Relaxed structures: Fe3Al

In Fe3Al, the spins of the Fe atoms were started parallel, alternating in sign from one plane of Fe to the next, or absent. Indices refer to the conventional cell of the ordered crystal (I4/mmm). On the cubic axes of the simpler crystal in which Al and Fe aren't told apart, (100) is of the type {110}. The atoms, the lattice and the sizes of the moments relaxed in each state.

Fe3Al (I4/mmm), spins ferromagnetic, relaxed in PBEsol (VASP):
{"group": "I4/mmm", "cell": {"a": 3.987, "c": 11.401}, "sites": [["Al", "4e", 0, 0, 0.3733], ["Fe", "4c", 0, 0.5, 0], ["Fe", "4d", 0, 0.5, 0.25], ["Fe", "4e", 0, 0, 0.1251]]}

Fe3Al (I4/mmm), no spin, relaxed in PBEsol (VASP):
{"group": "I4/mmm", "cell": {"a": 3.991, "c": 10.76}, "sites": [["Al", "4e", 0, 0, 0.3718], ["Fe", "4c", 0, 0.5, 0], ["Fe", "4d", 0, 0.5, 0.25], ["Fe", "4e", 0, 0, 0.1146]]}
